Relaxed structures: Pd2Te2SeS

In Pd2Te2SeS, every Pd atom was replaced by Zr or Pt. Each began in the structure of Pd2Te2SeS, and the atoms and the lattice relaxed within its symmetry.

Pd2Te2SeS (P3m1), relaxed in PBE+D3(BJ) (VASP):
{"group": "P3m1", "cell": {"a": 3.858, "c": 9.581}, "sites": [["Pd", "1c", "2/3", "1/3", 0.0141], ["Pd", "1c", "2/3", "1/3", 0.5012], ["S", "1a", 0, 0, 0.1343], ["Se", "1a", 0, 0, 0.6363], ["Te", "1b", "1/3", "2/3", 0.3501], ["Te", "1b", "1/3", "2/3", 0.864]]}

Zr2Te2SeS (P3m1), relaxed in PBE+D3(BJ) (VASP):
{"group": "P3m1", "cell": {"a": 3.776, "c": 12.567}, "sites": [["S", "1a", 0, 0, 0.1224], ["Se", "1a", 0, 0, 0.6313], ["Te", "1b", "1/3", "2/3", 0.3562], ["Te", "1b", "1/3", "2/3", 0.864], ["Zr", "1c", "2/3", "1/3", 0.0175], ["Zr", "1c", "2/3", "1/3", 0.5086]]}

Pt2Te2SeS (P3m1), relaxed in PBE+D3(BJ) (VASP):
{"group": "P3m1", "cell": {"a": 3.879, "c": 9.648}, "sites": [["Pt", "1c", "2/3", "1/3", 0.0134], ["Pt", "1c", "2/3", "1/3", 0.5005], ["S", "1a", 0, 0, 0.1314], ["Se", "1a", 0, 0, 0.6322], ["Te", "1b", "1/3", "2/3", 0.354], ["Te", "1b", "1/3", "2/3", 0.8686]]}
